Relaxed structures: Fe3Ga

In Fe3Ga, one Ga atom in 8 was replaced by Zn or Ge. All runs used one cell of 32 atoms, in which the atoms and the lattice relaxed.

Zn substituting for Ga in Fe3Ga (Fm-3m), 1 in 8, spin-polarized, relaxed in r2SCAN:
{"group": "Fm-3m", "cell": {"a": 11.592}, "sites": [["Fe", "8c", 0.25, 0.25, 0.25], ["Fe", "24e", 0, 0, 0.2488], ["Fe", "32f", 0.1242, 0.1242, 0.3758], ["Fe", "32f", 0.1252, 0.1252, 0.1252], ["Ga", "4a", 0, 0, 0], ["Ga", "24d", 0, 0.25, 0.25], ["Zn", "4b", 0, 0, 0.5]]}

Zn substituting for Ga in Fe3Ga (Fm-3m), 1 in 8, spin-polarized, relaxed in PBEsol:
{"group": "Fm-3m", "cell": {"a": 11.335}, "sites": [["Fe", "8c", 0.25, 0.25, 0.25], ["Fe", "24e", 0, 0, 0.2501], ["Fe", "32f", 0.1249, 0.1249, 0.3751], ["Fe", "32f", 0.1252, 0.1252, 0.1252], ["Ga", "4a", 0, 0, 0], ["Ga", "24d", 0, 0.25, 0.25], ["Zn", "4b", 0, 0, 0.5]]}
